Tetragonal Hf3Mn2Pd from first principles

The starting structure is a calculated one from the Alexandria database (agm003439216).

The geometry is from r2SCAN (VASP, 500 eV cutoff) under symmetry constraints. Single-point runs followed with SCAN+rVV10 (VASP). Values from PBEsol (GPAW) and the machine-learned potential SevenNet-0 follow a separate relaxation.

Computing times, on virtual CPUs of a shared AMD EPYC server
Method | k-points | One run
r2SCAN (VASP) | 12×12×4 | not given
r2SCAN (GPAW) | 12×12×4 | 4.3 min on 8 CPUs
PBEsol (GPAW) | 12×12×4 | 1.8 min on 6 CPUs
r2SCAN+rVV10 (VASP) | 12×12×4 | not given
SCAN+rVV10 (VASP) | 12×12×4 | not given
SevenNet-0 | n/a | under 1 s on 1 CPU
PBEsol+DMFT (w2dynamics) | 12×12×4 | not given
One run is the wall time to compute the 6-atom cell from scratch, at fixed geometry with those k-points, plus any analysis of its bands, orbitals and charges, which differs between methods. DMFT's k-points and times are for primitive cells, which can have fewer atoms, and one run covers its bands and all the iterations of its loop.

The properties listed below are for a state with no moment on Mn. The formation energy's elemental references include antiferromagnetic fcc Mn. SCAN+rVV10 is the meta-GGA SCAN with nonlocal correlation for dispersion forces. The density of states is a broadened average over interpolated bands, and can be 20% or more from the value at the Fermi level itself.

The crystal is tetragonal, P4/mmm (No. 123), with a = 3.189 Å, c = 9.596 Å. Its sites are Mn 2h (1/2, 1/2, 0.169); Pd 1d (1/2, 1/2, 1/2); Hf 1a (0, 0, 0), 2g (0, 0, 0.317).

Property | Method and value
Formation energy (eV/atom) | r2SCAN gives −0.293, PBEsol gives −0.375, SevenNet-0 gives −0.423
Volume per atom (Å³) | r2SCAN gives 16.27, PBEsol gives 16.04, SevenNet-0 gives 16.56
Bulk modulus (GPa) | SevenNet-0 gives 158
Density of states at E_F (states/eV per atom) | r2SCAN gives 0.38, PBEsol gives 0.56, SCAN+rVV10 gives 0.27

It has no band gap in r2SCAN. Dynamical mean-field theory (PBEsol+DMFT in w2dynamics; U = 6 eV and J = 0.76 eV on Mn d; U = 5.1 eV and J = 0.7 eV on Pd d) describes the paramagnet at 600 K. Such results depend on U and J. The paramagnet is a Fermi liquid. It has a mass enhancement of 1.3 and no large unscreened d moment.

At 0 K, SevenNet-0 finds no imaginary vibration in a supercell of 24 atoms.